Relaxed structures: PdCu3N

In PdCu3N, every Cu atom was replaced by Zn, Ag or Au. Each began in the structure of PdCu3N, and the atoms and the lattice relaxed within its symmetry.

PdCu3N (Pm-3m), relaxed in LDA (Quantum ESPRESSO):
{"group": "Pm-3m", "cell": {"a": 3.777}, "sites": [["Cu", "3c", 0, 0.5, 0.5], ["N", "1b", 0.5, 0.5, 0.5], ["Pd", "1a", 0, 0, 0]]}

PdCu3N (Pm-3m), relaxed in OFR2 (VASP):
{"group": "Pm-3m", "cell": {"a": 3.834}, "sites": [["Cu", "3c", 0, 0.5, 0.5], ["N", "1b", 0.5, 0.5, 0.5], ["Pd", "1a", 0, 0, 0]]}

PdCu3N (Pm-3m), relaxed in HSE12s+SOC (our DFT code):
{"group": "Pm-3m", "cell": {"a": 3.858}, "sites": [["Cu", "3c", 0, 0.5, 0.5], ["N", "1b", 0.5, 0.5, 0.5], ["Pd", "1a", 0, 0, 0]]}

PdZn3N (Pm-3m), unstable to distortion according to a learned potential, relaxed in PBEsol (our DFT code):
{"group": "Pm-3m", "cell": {"a": 4.025}, "sites": [["N", "1b", 0.5, 0.5, 0.5], ["Pd", "1a", 0, 0, 0], ["Zn", "3c", 0, 0.5, 0.5]]}

PdZn3N (Pm-3m), unstable to distortion according to a learned potential, relaxed in LDA (Quantum ESPRESSO):
{"group": "Pm-3m", "cell": {"a": 3.976}, "sites": [["N", "1b", 0.5, 0.5, 0.5], ["Pd", "1a", 0, 0, 0], ["Zn", "3c", 0, 0.5, 0.5]]}

PdZn3N (Pm-3m), unstable to distortion according to a learned potential, relaxed in OFR2 (VASP):
{"group": "Pm-3m", "cell": {"a": 4.035}, "sites": [["N", "1b", 0.5, 0.5, 0.5], ["Pd", "1a", 0, 0, 0], ["Zn", "3c", 0, 0.5, 0.5]]}

PdZn3N (Pm-3m), unstable to distortion according to a learned potential, relaxed in r2SCAN+rVV10 (our DFT code):
{"group": "Pm-3m", "cell": {"a": 4.029}, "sites": [["N", "1b", 0.5, 0.5, 0.5], ["Pd", "1a", 0, 0, 0], ["Zn", "3c", 0, 0.5, 0.5]]}

PdZn3N (Pm-3m), unstable to distortion according to a learned potential, relaxed in HSE12s+SOC (our DFT code):
{"group": "Pm-3m", "cell": {"a": 4.08}, "sites": [["N", "1b", 0.5, 0.5, 0.5], ["Pd", "1a", 0, 0, 0], ["Zn", "3c", 0, 0.5, 0.5]]}

PdZn3N (Pm-3m), unstable to distortion according to a learned potential, relaxed in HSE06 (our DFT code):
{"group": "Pm-3m", "cell": {"a": 4.08}, "sites": [["N", "1b", 0.5, 0.5, 0.5], ["Pd", "1a", 0, 0, 0], ["Zn", "3c", 0, 0.5, 0.5]]}

PdAg3N (Pm-3m), relaxed in PBEsol (our DFT code):
{"group": "Pm-3m", "cell": {"a": 4.195}, "sites": [["Ag", "3c", 0, 0.5, 0.5], ["N", "1b", 0.5, 0.5, 0.5], ["Pd", "1a", 0, 0, 0]]}

PdAg3N (Pm-3m), relaxed in LDA (Quantum ESPRESSO):
{"group": "Pm-3m", "cell": {"a": 4.15}, "sites": [["Ag", "3c", 0, 0.5, 0.5], ["N", "1b", 0.5, 0.5, 0.5], ["Pd", "1a", 0, 0, 0]]}

PdAg3N (Pm-3m), relaxed in OFR2 (VASP):
{"group": "Pm-3m", "cell": {"a": 4.216}, "sites": [["Ag", "3c", 0, 0.5, 0.5], ["N", "1b", 0.5, 0.5, 0.5], ["Pd", "1a", 0, 0, 0]]}

PdAg3N (Pm-3m), relaxed in r2SCAN+rVV10 (our DFT code):
{"group": "Pm-3m", "cell": {"a": 4.224}, "sites": [["Ag", "3c", 0, 0.5, 0.5], ["N", "1b", 0.5, 0.5, 0.5], ["Pd", "1a", 0, 0, 0]]}

PdAg3N (Pm-3m), relaxed in HSE12s+SOC (our DFT code):
{"group": "Pm-3m", "cell": {"a": 4.254}, "sites": [["Ag", "3c", 0, 0.5, 0.5], ["N", "1b", 0.5, 0.5, 0.5], ["Pd", "1a", 0, 0, 0]]}

PdAg3N (Pm-3m), relaxed in HSE06 (our DFT code):
{"group": "Pm-3m", "cell": {"a": 4.254}, "sites": [["Ag", "3c", 0, 0.5, 0.5], ["N", "1b", 0.5, 0.5, 0.5], ["Pd", "1a", 0, 0, 0]]}

PdAu3N (Pm-3m), relaxed in PBEsol (our DFT code):
{"group": "Pm-3m", "cell": {"a": 4.236}, "sites": [["Au", "3c", 0, 0.5, 0.5], ["N", "1b", 0.5, 0.5, 0.5], ["Pd", "1a", 0, 0, 0]]}

PdAu3N (Pm-3m), relaxed in LDA (Quantum ESPRESSO):
{"group": "Pm-3m", "cell": {"a": 4.198}, "sites": [["Au", "3c", 0, 0.5, 0.5], ["N", "1b", 0.5, 0.5, 0.5], ["Pd", "1a", 0, 0, 0]]}

PdAu3N (Pm-3m), relaxed in OFR2 (VASP):
{"group": "Pm-3m", "cell": {"a": 4.261}, "sites": [["Au", "3c", 0, 0.5, 0.5], ["N", "1b", 0.5, 0.5, 0.5], ["Pd", "1a", 0, 0, 0]]}

PdAu3N (Pm-3m), relaxed in r2SCAN+rVV10 (our DFT code):
{"group": "Pm-3m", "cell": {"a": 4.26}, "sites": [["Au", "3c", 0, 0.5, 0.5], ["N", "1b", 0.5, 0.5, 0.5], ["Pd", "1a", 0, 0, 0]]}

PdAu3N (Pm-3m), relaxed in HSE12s+SOC (our DFT code):
{"group": "Pm-3m", "cell": {"a": 4.255}, "sites": [["Au", "3c", 0, 0.5, 0.5], ["N", "1b", 0.5, 0.5, 0.5], ["Pd", "1a", 0, 0, 0]]}

PdAu3N (Pm-3m), relaxed in HSE06 (our DFT code):
{"group": "Pm-3m", "cell": {"a": 4.268}, "sites": [["Au", "3c", 0, 0.5, 0.5], ["N", "1b", 0.5, 0.5, 0.5], ["Pd", "1a", 0, 0, 0]]}

PdZn3N (Pm-3m), held on the lattice of PdCu3N, relaxed in r2SCAN (our DFT code):
{"group": "Pm-3m", "cell": {"a": 3.844}, "sites": [["N", "1b", 0.5, 0.5, 0.5], ["Pd", "1a", 0, 0, 0], ["Zn", "3c", 0, 0.5, 0.5]]}

PdZn3N (Pm-3m), held on the lattice of PdCu3N, relaxed in PBEsol (our DFT code):
{"group": "Pm-3m", "cell": {"a": 3.82}, "sites": [["N", "1b", 0.5, 0.5, 0.5], ["Pd", "1a", 0, 0, 0], ["Zn", "3c", 0, 0.5, 0.5]]}

PdZn3N (Pm-3m), held on the lattice of PdCu3N, relaxed in LDA (Quantum ESPRESSO):
{"group": "Pm-3m", "cell": {"a": 3.777}, "sites": [["N", "1b", 0.5, 0.5, 0.5], ["Pd", "1a", 0, 0, 0], ["Zn", "3c", 0, 0.5, 0.5]]}

PdZn3N (Pm-3m), held on the lattice of PdCu3N, relaxed in OFR2 (VASP):
{"group": "Pm-3m", "cell": {"a": 3.834}, "sites": [["N", "1b", 0.5, 0.5, 0.5], ["Pd", "1a", 0, 0, 0], ["Zn", "3c", 0, 0.5, 0.5]]}

PdZn3N (Pm-3m), held on the lattice of PdCu3N, relaxed in r2SCAN+rVV10 (our DFT code):
{"group": "Pm-3m", "cell": {"a": 3.829}, "sites": [["N", "1b", 0.5, 0.5, 0.5], ["Pd", "1a", 0, 0, 0], ["Zn", "3c", 0, 0.5, 0.5]]}

PdZn3N (Pm-3m), held on the lattice of PdCu3N, relaxed in HSE12s+SOC (our DFT code):
{"group": "Pm-3m", "cell": {"a": 3.858}, "sites": [["N", "1b", 0.5, 0.5, 0.5], ["Pd", "1a", 0, 0, 0], ["Zn", "3c", 0, 0.5, 0.5]]}

PdZn3N (Pm-3m), held on the lattice of PdCu3N, relaxed in HSE06 (our DFT code):
{"group": "Pm-3m", "cell": {"a": 3.859}, "sites": [["N", "1b", 0.5, 0.5, 0.5], ["Pd", "1a", 0, 0, 0], ["Zn", "3c", 0, 0.5, 0.5]]}
